Relaxed structures: Zr4TiO10

In Zr4TiO10, every Ti atom was replaced by Ge, Nb or Hf. Each began in the structure of Zr4TiO10, and the atoms and the lattice relaxed within its symmetry.

Zr4TiO10 (Immm), unstable to distortion according to a learned potential, relaxed in PBEsol:
{"group": "Immm", "cell": {"a": 3.557, "b": 5.012, "c": 17.651}, "sites": [["O", "4h", 0, 0.2623, 0.5], ["O", "8l", 0, 0.246, 0.0956], ["O", "8l", 0, 0.2489, 0.3009], ["Ti", "2a", 0, 0, 0], ["Zr", "4i", 0, 0, 0.1984], ["Zr", "4i", 0, 0, 0.4029]]}

Zr4TiO10 (Immm), unstable to distortion according to a learned potential, relaxed in r2SCAN+D3(BJ)-ATM:
{"group": "Immm", "cell": {"a": 3.567, "b": 5.026, "c": 17.706}, "sites": [["O", "4h", 0, 0.2621, 0.5], ["O", "8l", 0, 0.2459, 0.0956], ["O", "8l", 0, 0.2489, 0.3009], ["Ti", "2a", 0, 0, 0], ["Zr", "4i", 0, 0, 0.1984], ["Zr", "4i", 0, 0, 0.4029]]}

Zr4GeO10 (Immm), unstable to distortion according to a learned potential, relaxed in PBEsol:
{"group": "Immm", "cell": {"a": 3.552, "b": 5.019, "c": 17.693}, "sites": [["Ge", "2a", 0, 0, 0], ["O", "4h", 0, 0.2637, 0.5], ["O", "8l", 0, 0.244, 0.095], ["O", "8l", 0, 0.2484, 0.3009], ["Zr", "4i", 0, 0, 0.1981], ["Zr", "4i", 0, 0, 0.4027]]}

Zr4GeO10 (Immm), unstable to distortion according to a learned potential, relaxed in r2SCAN+D3(BJ)-ATM:
{"group": "Immm", "cell": {"a": 3.575, "b": 5.025, "c": 17.639}, "sites": [["Ge", "2a", 0, 0, 0], ["O", "4h", 0, 0.2647, 0.5], ["O", "8l", 0, 0.2433, 0.094], ["O", "8l", 0, 0.2489, 0.3011], ["Zr", "4i", 0, 0, 0.198], ["Zr", "4i", 0, 0, 0.4035]]}

Zr4NbO10 (Immm), unstable to distortion according to a learned potential, relaxed in PBEsol:
{"group": "Immm", "cell": {"a": 3.568, "b": 5.032, "c": 17.846}, "sites": [["Nb", "2a", 0, 0, 0], ["O", "4h", 0, 0.258, 0.5], ["O", "8l", 0, 0.2482, 0.0984], ["O", "8l", 0, 0.2491, 0.3004], ["Zr", "4i", 0, 0, 0.1993], ["Zr", "4i", 0, 0, 0.4007]]}

Zr4NbO10 (Immm), unstable to distortion according to a learned potential, relaxed in r2SCAN+D3(BJ)-ATM:
{"group": "Immm", "cell": {"a": 3.578, "b": 5.05, "c": 17.911}, "sites": [["Nb", "2a", 0, 0, 0], ["O", "4h", 0, 0.2572, 0.5], ["O", "8l", 0, 0.2483, 0.0985], ["O", "8l", 0, 0.2492, 0.3004], ["Zr", "4i", 0, 0, 0.1994], ["Zr", "4i", 0, 0, 0.4007]]}

Zr4HfO10 (Immm), unstable to distortion according to a learned potential, relaxed in PBEsol:
{"group": "Immm", "cell": {"a": 3.578, "b": 5.06, "c": 17.891}, "sites": [["Hf", "2a", 0, 0, 0], ["O", "4h", 0, 0.2514, 0.5], ["O", "8l", 0, 0.2495, 0.0996], ["O", "8l", 0, 0.2499, 0.3001], ["Zr", "4i", 0, 0, 0.1999], ["Zr", "4i", 0, 0, 0.4002]]}

Zr4HfO10 (Immm), unstable to distortion according to a learned potential, relaxed in r2SCAN+D3(BJ)-ATM:
{"group": "Immm", "cell": {"a": 3.588, "b": 5.075, "c": 17.942}, "sites": [["Hf", "2a", 0, 0, 0], ["O", "4h", 0, 0.2518, 0.5], ["O", "8l", 0, 0.2493, 0.0994], ["O", "8l", 0, 0.2498, 0.3001], ["Zr", "4i", 0, 0, 0.1998], ["Zr", "4i", 0, 0, 0.4003]]}
